Computed properties of Sc2BiAlO6 (Cm)

Sc2BiAlO6 was modelled from Sc2GaAlO6 (Cm; itself made from Ga2O3 by substitution) by replacing Ga by Bi.

The geometry is from PBEsol (VASP, 520 eV cutoff) under symmetry constraints. Single-point runs followed with mBJ (VASP). Values from the machine-learned potential MACE-MPA-0 follow a separate relaxation.

Computing times, on virtual CPUs of a shared server
Method | k-points | One run
PBEsol (VASP) | 8×4×8 | 4.1 min on 1 CPU
mBJ (VASP) | 8×4×8 | 5.5 min on 2 CPUs
MACE-MPA-0 | n/a | 1.1 s on 1 CPU
One run is the wall time to compute the 10-atom cell from scratch, at fixed geometry with those k-points, plus any analysis of its bands, orbitals and charges, which differs between methods.

An atom moved by 0.8 Å as the cell relaxed, so its bonds may not be those that it was built with. The cell's proportions changed by 24% as it relaxed. Spin-orbit coupling is left out of the properties listed below, though the crystal holds Bi. In PBEsol, the conduction edge lies off the points of symmetry and was only roughly located, which at times puts the electron mass 10% or more off.

The crystal is monoclinic (Cm). Its primitive cell in POSCAR format:
Sc2BiAlO6
1.0
0 3.1296 0
-1.1862 0 6.4122
5.6922 -1.5648 0.5414
O Al Sc Bi
6 1 2 1
Direct
0.4877 0.1842 0.9754
0.5051 0.6467 0.0101
0.1814 0.6002 0.3628
0.8352 0.4683 0.6703
0.8575 0.8472 0.715
0.2208 0.1874 0.4416
0.3427 0.6419 0.6854
0.6439 0.3906 0.2878
0.8597 0.1681 0.7194
0.0661 0.8655 0.1323

Property | Method and value
Band gap (eV) | PBEsol gives 1.79, mBJ gives 2.57
Formation energy (eV/atom) | PBEsol gives −2.788, MACE-MPA-0 gives −2.818
Volume per atom (Å³) | PBEsol gives 11.62, MACE-MPA-0 gives 12.08
Harmonic-mean electron mass (m_e) | PBEsol gives 1.060, mBJ gives 1.118

In PBEsol the gap is indirect; the valence edge is mainly O p; the conduction edge is mainly O p and Bi p.

At 0 K, MACE-MPA-0 finds it unstable against strain.